Relaxed structures: CaO

In CaO, one Ca atom in 16 was replaced by Sc, Sb or Bi. All runs used one cell of 32 atoms, in which the atoms and the lattice relaxed.

CaO (Fm-3m), relaxed in r2SCAN+D3(BJ)-ATM:
{"group": "Fm-3m", "cell": {"a": 4.779}, "sites": [["Ca", "4a", 0, 0, 0], ["O", "4b", 0, 0, 0.5]]}

Sc substituting for Ca in CaO (Fm-3m), 1 in 16, spin-polarized, relaxed in r2SCAN:
{"group": "Im-3m", "cell": {"a": 9.535}, "sites": [["Ca", "6b", 0, 0, 0.5], ["Ca", "24h", 0, 0.2493, 0.2493], ["O", "8c", 0.25, 0.25, 0.25], ["O", "12d", 0, 0.25, 0.5], ["O", "12e", 0, 0, 0.235], ["Sc", "2a", 0, 0, 0]]}

Sc substituting for Ca in CaO (Fm-3m), 1 in 16, spin-polarized, relaxed in PBEsol:
{"group": "Im-3m", "cell": {"a": 9.477}, "sites": [["Ca", "6b", 0, 0, 0.5], ["Ca", "24h", 0, 0.2493, 0.2493], ["O", "8c", 0.25, 0.25, 0.25], ["O", "12d", 0, 0.25, 0.5], ["O", "12e", 0, 0, 0.2344], ["Sc", "2a", 0, 0, 0]]}

Sc substituting for Ca in CaO (Fm-3m), 1 in 16, spin-polarized, relaxed in r2SCAN+D3(BJ)-ATM:
{"group": "Im-3m", "cell": {"a": 9.503}, "sites": [["Ca", "6b", 0, 0, 0.5], ["Ca", "24h", 0, 0.2494, 0.2494], ["O", "8c", 0.25, 0.25, 0.25], ["O", "12d", 0, 0.25, 0.5], ["O", "12e", 0, 0, 0.2352], ["Sc", "2a", 0, 0, 0]]}

Sb substituting for Ca in CaO (Fm-3m), 1 in 16, relaxed in r2SCAN:
{"group": "R3m", "cell": {"a": 13.597, "c": 8.346}, "sites": [["Ca", "9b", 0.0851, 0.1701, 0.6587], ["Ca", "9b", 0.1655, 0.0827, 0.3302], ["Ca", "9b", 0.1679, 0.3358, 0.3347], ["Ca", "18c", 0.0027, 0.253, 0.0049], ["O", "3a", 0, 0, 0.4957], ["O", "9b", 0.09, 0.18, 0.1752], ["O", "9b", 0.1526, 0.0763, 0.8362], ["O", "9b", 0.1668, 0.3335, 0.8314], ["O", "18c", 0.0015, 0.2511, 0.5022], ["Sb", "3a", 0, 0, 0.982]]}

Sb substituting for Ca in CaO (Fm-3m), 1 in 16, relaxed in PBEsol:
{"group": "R3m", "cell": {"a": 13.508, "c": 8.271}, "sites": [["Ca", "9b", 0.0844, 0.1689, 0.6596], ["Ca", "9b", 0.1667, 0.0833, 0.3307], ["Ca", "9b", 0.1671, 0.3341, 0.3312], ["Ca", "18c", 0.0013, 0.2524, 0], ["O", "3a", 0, 0, 0.4953], ["O", "9b", 0.0867, 0.1734, 0.1671], ["O", "9b", 0.158, 0.079, 0.8352], ["O", "9b", 0.1668, 0.3336, 0.8292], ["O", "18c", 0.0006, 0.2503, 0.499], ["Sb", "3a", 0, 0, 0.9904]]}

Sb substituting for Ca in CaO (Fm-3m), 1 in 16, relaxed in r2SCAN+D3(BJ)-ATM:
{"group": "R3m", "cell": {"a": 13.551, "c": 8.316}, "sites": [["Ca", "9b", 0.0849, 0.1699, 0.6591], ["Ca", "9b", 0.1657, 0.0829, 0.3306], ["Ca", "9b", 0.1679, 0.3358, 0.3349], ["Ca", "18c", 0.0025, 0.2528, 0.0045], ["O", "3a", 0, 0, 0.4958], ["O", "9b", 0.0898, 0.1795, 0.1748], ["O", "9b", 0.1537, 0.0768, 0.836], ["O", "9b", 0.1668, 0.3335, 0.8313], ["O", "18c", 0.0014, 0.2511, 0.5021], ["Sb", "3a", 0, 0, 0.9843]]}

Bi substituting for Ca in CaO (Fm-3m), 1 in 16, spin-polarized, relaxed in r2SCAN:
{"group": "Im-3m", "cell": {"a": 9.66}, "sites": [["Bi", "2a", 0, 0, 0], ["Ca", "6b", 0, 0, 0.5], ["Ca", "24h", 0, 0.2515, 0.2515], ["O", "8c", 0.25, 0.25, 0.25], ["O", "12d", 0, 0.25, 0.5], ["O", "12e", 0, 0, 0.2625]]}

Bi substituting for Ca in CaO (Fm-3m), 1 in 16, spin-polarized, relaxed in PBEsol:
{"group": "Im-3m", "cell": {"a": 9.591}, "sites": [["Bi", "2a", 0, 0, 0], ["Ca", "6b", 0, 0, 0.5], ["Ca", "24h", 0, 0.2518, 0.2518], ["O", "8c", 0.25, 0.25, 0.25], ["O", "12d", 0, 0.25, 0.5], ["O", "12e", 0, 0, 0.2595]]}

Bi substituting for Ca in CaO (Fm-3m), 1 in 16, spin-polarized, relaxed in r2SCAN+D3(BJ)-ATM:
{"group": "Im-3m", "cell": {"a": 9.627}, "sites": [["Bi", "2a", 0, 0, 0], ["Ca", "6b", 0, 0, 0.5], ["Ca", "24h", 0, 0.2515, 0.2515], ["O", "8c", 0.25, 0.25, 0.25], ["O", "12d", 0, 0.25, 0.5], ["O", "12e", 0, 0, 0.2624]]}
